Relaxed structures: SnGeO4

In SnGeO4, one Sn atom in 4 was replaced by Si, In or Sb. All runs used one cell of 24 atoms, in which the atoms and the lattice relaxed.

SnGeO4 (Pmn21), relaxed in PBEsol (VASP):
{"group": "Pmn2_1", "cell": {"a": 3.066, "b": 9.231, "c": 4.576}, "sites": [["Ge", "2a", 0, 0.6142, 0.0014], ["O", "2a", 0, 0.2945, 0.3208], ["O", "2a", 0, 0.4762, 0.6972], ["O", "2a", 0, 0.7616, 0.2865], ["O", "2a", 0, 0.9675, 0.6971], ["Sn", "2a", 0, 0.1366, 0.9971]]}

Si substituting for Sn in SnGeO4 (Pmn21), 1 in 4, relaxed in PBEsol (VASP):
24
Lattice="-2.9944 0.0073 -4.4983 2.9944 0.0073 -4.4983 0 -9.111 0.0147" pbc="T T T"
Si 0 -7.864 -8.976
O 0 -4.763 -7.6
O 0 -0.088 -7.636
Sn -1.498 -1.146 -6.726
Sn 1.498 -1.146 -6.726
O 0 -6.441 -5.898
O 0 -2.066 -5.748
O -1.502 -4.343 -5.389
O 1.502 -4.343 -5.389
O -1.68 -8.72 -5.306
O 1.68 -8.72 -5.306
Sn 0 -7.849 -4.473
Ge 0 -3.512 -4.497
O -1.493 -2.675 -3.652
O 1.493 -2.675 -3.652
O -1.667 -7.008 -3.611
O 1.667 -7.008 -3.611
O 0 -4.895 -3.163
O 0 -0.302 -3.235
Ge -1.504 -5.671 -2.255
Ge 1.504 -5.671 -2.255
O 0 -6.584 -1.4
O 0 -2.147 -1.285
Ge 0 -3.518 0.004

In substituting for Sn in SnGeO4 (Pmn21), 1 in 4, spin-polarized, relaxed in PBEsol (VASP):
24
Lattice="-3.0721 0.0136 -4.591 3.0721 0.0136 -4.591 0 -9.3222 0.0274" pbc="T T T"
In 0 -8.032 -9.134
O 0 -4.85 -7.784
O 0 -0.387 -7.819
Sn -1.53 -1.25 -6.848
Sn 1.53 -1.25 -6.848
O 0 -6.537 -6.047
O 0 -2.251 -5.897
O -1.482 -9.023 -5.485
O 1.482 -9.023 -5.485
O -1.537 -4.418 -5.491
O 1.537 -4.418 -5.491
Ge 0 -3.577 -4.589
Sn 0 -8.041 -4.544
O -1.537 -2.742 -3.755
O 1.537 -2.742 -3.755
O -1.491 -7.053 -3.572
O 1.491 -7.053 -3.572
O 0 -4.827 -3.196
O 0 -0.31 -3.183
Ge -1.526 -5.717 -2.297
Ge 1.526 -5.717 -2.297
O 0 -6.497 -1.457
O 0 -2.238 -1.313
Ge 0 -3.59 0.007

Sb substituting for Sn in SnGeO4 (Pmn21), 1 in 4, relaxed in PBEsol (VASP):
24
Lattice="-3.0853 -0.0115 -4.6029 3.0853 -0.0115 -4.6029 0 -9.2827 -0.0231" pbc="T T T"
Sb 0 -8.041 -9.222
O 0 -4.882 -7.823
O 0 -0.279 -7.812
Ge -1.529 -5.696 -6.915
Ge 1.529 -5.696 -6.915
O 0 -6.566 -6.089
O 0 -2.212 -5.92
O -1.566 -8.989 -5.536
O 1.566 -8.989 -5.536
O -1.546 -4.433 -5.515
O 1.546 -4.433 -5.515
Sn 0 -8.026 -4.611
Ge 0 -3.593 -4.613
O -1.546 -2.747 -3.785
O 1.546 -2.747 -3.785
O -1.565 -7.09 -3.64
O 1.565 -7.09 -3.64
O 0 -4.891 -3.22
O 0 -0.308 -3.219
Sn -1.539 -1.293 -2.306
Sn 1.539 -1.293 -2.306
O 0 -6.586 -1.486
O 0 -2.21 -1.32
Ge 0 -3.578 -0.017
